Crystal record: HgZn3TeSe3 (Pm)

HgZn3TeSe3 was derived from CdZn3Se4 (Pmm2; itself made from ZnSe by substitution) by replacing 25% of the Se by Te in an ordered pattern, then replacing Cd by Hg.

Method
Our DFT code relaxed the cell in HSE06, with our DFT code's soft PAW datasets, plane waves to 420 eV, Gaussian smearing of 0.02 eV, and energies, forces and stresses corrected to twice the k-points along each axis by r2SCAN's change. A copy was also relaxed with r2SCAN (our DFT code) and the machine-learned potential PET-MAD-S 1.6.

Computing times, on virtual CPUs of a shared AMD EPYC server
Method | k-points | One run
HSE06 (our DFT code) | 4×2×3 | 1.8 min on 1 CPU
r2SCAN (our DFT code) | 6×3×5 | 98 s on 1 CPU
rSCAN (VASP) | 6×3×5 | not given
PET-MAD-S 1.6 | n/a | under 1 s on 1 CPU
One run is the wall time to compute the 8-atom cell from scratch, at fixed geometry with those k-points, plus any analysis of its bands, orbitals and charges, which differs between methods. Semilocal runs correct the energies, forces and stresses of HSE06 (our DFT code) for a coarse k-mesh, and a single run's time leaves them out.

Spin-orbit coupling is left out of the properties listed below, though the crystal holds Hg and Te. The HSE06 k-mesh is coarse, which can put its gap about 0.05 eV off.

Structure
The crystal is monoclinic (Pm). Its primitive cell in extended XYZ format, in Å:
8
Lattice="4.1868 0 0 0 8.3758 -0.0139 0 -0.0098 5.9283" pbc="T T T"
Zn 0 8.265 0.05
Zn 2.093 6.354 3.003
Zn 2.093 2.041 2.801
Te 0 1.972 4.381
Se 0 6.393 4.368
Se 2.093 8.312 1.429
Se 2.093 4.251 1.667
Hg 0 4.263 0.018

Hg has 3 Se at 2.66 and 1 Te at 2.77 Å.

Properties
Property | HSE06 | r2SCAN | PET-MAD-S 1.6
Band gap (eV) | 1.31 | 0.85 | n/a
Formation energy (eV/atom) | −0.662 | −0.616 | −0.640
Volume per atom (Å³) | 25.99 | 25.65 | 25.70
Bulk modulus (GPa) | n/a | n/a | 53
Harmonic-mean electron mass (m_e) | n/a | 0.085 | n/a
Shear modulus (GPa) | n/a | n/a | 23

In HSE06 the gap is direct. Local-orbital PBEsol in the program CP2K disagrees on the band gap, giving 0.21 eV. PBEsol in our DFT code disagrees on the band gap, giving 0.36 eV.

Stability
At 0 K, HSE06 finds no imaginary vibration at the zone centre.